Trigonal TiSnS3Te from first principles

The starting structure is that of SnS2 (P6_3mc), with 1/4 of the S replaced by Te and 1/2 of the Sn replaced by Ti in one ordered arrangement.

Method
We optimised the atoms and lattice with plane-wave PBE+D3(BJ) in VASP, keeping the symmetry.

Computing times, on virtual CPUs of a shared server
Method | k-points | One run
PBE+D3(BJ) (VASP) | 13×13×3 | 80 s on 1 CPU
LAK (VASP) | 13×13×3 | 5.4 min on 1 CPU
One run is the wall time to compute the 6-atom cell from scratch, at fixed geometry with those k-points, plus any analysis of its bands, orbitals and charges, which differs between methods.

The density of states is a broadened average over interpolated bands, and can be 20% or more from the value at the Fermi level itself. The orbitals' densities at the program's own Fermi level add up to more than the PBE+D3(BJ) density of states. Two such values in three are over 10% too low, and some by half. The formation energy's elemental references include the S8 molecule.

Structure
data_TiSnS3Te
_symmetry_space_group_name_H-M 'P3m1'
_symmetry_Int_Tables_number 156
_cell_length_a 3.606
_cell_length_b 3.606
_cell_length_c 11.959
_cell_angle_alpha 90
_cell_angle_beta 90
_cell_angle_gamma 120
loop_
_atom_site_label
_atom_site_fract_x
_atom_site_fract_y
_atom_site_fract_z
S1 0.6667 0.3333 0.7539
S2 0.3333 0.6667 0.2406
S3 0 0 0.9894
Ti1 0.3333 0.6667 0.6542
Sn1 0.6667 0.3333 0.1147
Te1 0 0 0.4972

Stability
At 0 K, local-orbital LDA in the program CP2K finds no imaginary vibration at the zone centre.

Properties
Property | PBE+D3(BJ)
Formation energy (eV/atom) | −0.791
Volume per atom (Å³) | 22.45
Density of states at E_F (states/eV per atom) | 0.20

It has no band gap in PBE+D3(BJ), and the states at the Fermi level are mainly Ti d.